Computed properties of Cu2CdSiSe3Te (Cm)

The starting structure is a calculated one from the Open Quantum Materials Database.

The geometry is from HSE06 (VASP, 500 eV cutoff) under symmetry constraints. Values from r2SCAN (VASP) and the machine-learned potential PET-OMat-S follow a separate relaxation.

Computing times, on virtual CPUs of a shared Intel Xeon server
Method | k-points | One run
HSE06 (VASP) | 3×3×3 | 5.8 min on 8 CPUs
r2SCAN (VASP) | 5×5×5 | 4.3 min on 4 CPUs
HSEsol (VASP) | 3×3×3 | 6.2 min on 6 CPUs
PET-OMat-S | n/a | under 1 s on 1 CPU
One run is the wall time to compute the 8-atom cell from scratch, at fixed geometry with those k-points, plus any analysis of its bands, orbitals and charges, which differs between methods. Semilocal runs correct the energies, forces and stresses of HSE06 (VASP) for a coarse k-mesh, and a single run's time leaves them out.

Spin-orbit coupling is left out of the properties listed below, though the crystal holds Te. The HSE06 k-mesh is coarse, which can put its gap about 0.05 eV off.

{"space_group": "Cm (No. 8)", "abc_angstrom": [8.318, 8.247, 6.925], "angles": [90, 125.92, 90], "sites": [["Si", "2a", 0.0219, 0, 0.5208], ["Cu", "4b", 0.4988, 0.2633, 0.0003], ["Se", "2a", 0.1094, 0, 0.262], ["Se", "4b", 0.1388, 0.2209, 0.7723], ["Cd", "2a", 0.5048, 0, 0.5207], ["Te", "2a", 0.6496, 0, 0.2431]]}

Property | Method and value
Band gap (eV) | HSE06 gives 1.41, r2SCAN gives 0.70
Formation energy (eV/atom) | HSE06 gives −0.466, r2SCAN gives −0.403, PET-OMat-S gives −0.322
Volume per atom (Å³) | HSE06 gives 24.04, r2SCAN gives 23.76, PET-OMat-S gives 24.39
Bulk modulus (GPa) | PET-OMat-S gives 56
Harmonic-mean electron mass (m_e) | r2SCAN gives 0.104
Harmonic-mean hole mass (m_e) | r2SCAN gives 0.27

In HSE06 the gap is direct; the valence edge is mainly Cu d and Se p. Local-orbital PBEsol in the program GPAW disagrees on the band gap, giving 0.22 eV. Rev-vdW-DF2 in the program VASP disagrees on the band gap, giving 0.29 eV.

At 0 K, PBEsol in the program GPAW finds no imaginary vibration at the zone centre.